Trigonal Cr2Co3Sn2 from first principles

Cr2Co3Sn2 was derived from Ti2Co3Sn2 (R3m) by replacing Ti by Cr.

How was it computed?
Structure relaxed by PBEsol in the program VASP. Relaxed separately: the machine-learned potential PET-OMat-S.

Computing times, on virtual CPUs of a shared Intel Xeon server
Method | k-points | One run
PBEsol (VASP) | 11×11×11 | 3 min on 8 CPUs
r2SCAN (VASP) | 11×11×11 | 65 min on 8 CPUs
PET-OMat-S | n/a | under 1 s on 1 CPU
One run is the wall time to compute the 7-atom cell from scratch, at fixed geometry with those k-points, plus any analysis of its bands, orbitals and charges, which differs between methods.

The density of states is a broadened average over interpolated bands, and can be 20% or more from the value at the Fermi level itself. The spins were started parallel, and another order may lie lower.

What does the calculation predict?
Property | PBEsol | PET-OMat-S
Formation energy (eV/atom) | 0.082 | 0.124
Spin moment per atom (μB) | 0.72 | n/a
Volume per atom (Å³) | 13.96 | 14.69
Bulk modulus (GPa) | n/a | 122
Density of states at E_F (states/eV per atom) | 1.05 | n/a

It has no band gap in PBEsol, and the states at the Fermi level are mainly Cr d and Co d.

What is known of its stability?
At 0 K, PET-OMat-S finds no imaginary vibration in a supercell of 28 atoms. In PBEsol it is unstable against its elements.

Where are the atoms?
data_Cr2Co3Sn2
_symmetry_space_group_name_H-M 'R3m'
_symmetry_Int_Tables_number 160
_cell_length_a 4.126
_cell_length_b 4.126
_cell_length_c 19.878
_cell_angle_alpha 90
_cell_angle_beta 90
_cell_angle_gamma 120
loop_
_atom_site_label
_atom_site_fract_x
_atom_site_fract_y
_atom_site_fract_z
Cr1 0 0 0.0008
Cr2 0 0 0.4927
Co1 0 0 0.1279
Co2 0 0 0.6154
Co3 0 0 0.872
Sn1 0 0 0.2563
Sn2 0 0 0.7421